Tetragonal KBa2V2O7 from first principles

The starting structure is that of KBa2Bi2O7 (I4mm), with Bi replaced by V.

Method
VASP relaxed the atoms and the lattice in PBE+U, with PBE PAW potentials (O, K_sv, V_pv, Ba_sv_GW), a 520 eV cutoff, Gaussian smearing of 0.05 eV, U = 3.25 eV on V d and 6×6×6 k-points along the computed cell's own vectors. r2SCAN was run once at that geometry, with no U, from the same starting spins. The spins are collinear and spin–orbit coupling is left out, so no moment has an orbital part. An atom's moment is the part within a sphere round it, so the atoms' moments needn't add up to the cell's. In a test, such moments on V to Ni lay typically 0.2 to 0.4 μB from measured ordered moments. In a test, a search of spin orders like the one below ended with antiparallel spins for three in four known antiferromagnets, and with parallel ones for seven in eight ferromagnets.

Computing times, on virtual CPUs of a shared Intel Xeon server
Method | k-points | Work | Runs | Total CPU time
PBE+U (VASP) | 6×6×6 | 1 cell of 12 atoms, relaxed | 11 | 5.7 h
r2SCAN (VASP) | 6×6×6 | 1 cell of 12 atoms, fixed geometry | 1 | 75 min
A total includes any relaxation, mostly from another method's geometry, and further runs for band edges, spin states, other properties or references, whose cells and meshes can differ.

A machine-learned potential finds that the relaxed structure, once disturbed, distorts and gains about 13 meV per atom or more. In a metal, r2SCAN tends to overstate moments. The PBE+U formation energy is against the pure elements, each relaxed by the same method but with no U on V. It includes the fitted corrections of Wang et al. (2021) that the Materials Project uses: −0.687 eV for each O and −1.700 eV for each V. In a test on known compounds, such values lay typically 0.05 eV per atom from measured enthalpies, and over 0.18 in one case of ten. It doesn't show whether the crystal is stable against other compounds.

Results
Property | Method and value
Net spin moment of the 12-atom cell | PBE+U gives 1.00 μB, r2SCAN gives 0.94 μB
Formation energy | PBE+U gives −2.697 eV/atom
Volume | PBE+U gives 14.11 Å³ per atom

In PBE+U the state given has parallel spins, and no gap or one of under 0.1 eV. Its spins started with sizes of 3 μB on V. The crystal was first relaxed from a start with parallel spins, and two other patterns of signs were then tried at that geometry. The first state is the one given. The nearest other had antiparallel spins that cancel, and lay within 1 meV per atom of V of it, above or below. So small a difference leaves the true order open. The relaxation kept the symmetry of the atoms and their starting spins. Any distortions of under 0.02 Å were then averaged out.

Structure
The crystal is tetragonal (I4mm). Its 12-atom cell in POSCAR format:
KBa2V2O7
1.0
0 -3.9526 0
-3.9526 0 0
1.9763 -1.9763 -10.8353
O K V Ba
7 1 2 2
Direct
0.8174 0.1826 0.3652
0.1839 0.8161 0.6322
0.904 0.596 0.192
0.404 0.096 0.192
0.0921 0.4079 0.8157
0.5921 0.9079 0.8157
0.9916 0.0084 0.0168
0.6851 0.3149 0.6297
0.9061 0.0939 0.1879
0.104 0.896 0.7921
0.5032 0.4968 0.9935
0.3164 0.6836 0.3672

Spin moments in μB, in the same order of atoms:
PBE+U: −0.02 −0.06 −0.03 −0.03 −0.03 −0.03 −0.03 0.00 0.55 0.68 0.00 0.00
r2SCAN: −0.02 −0.06 0.00 0.00 −0.01 −0.01 −0.03 0.00 0.42 0.62 0.00 0.00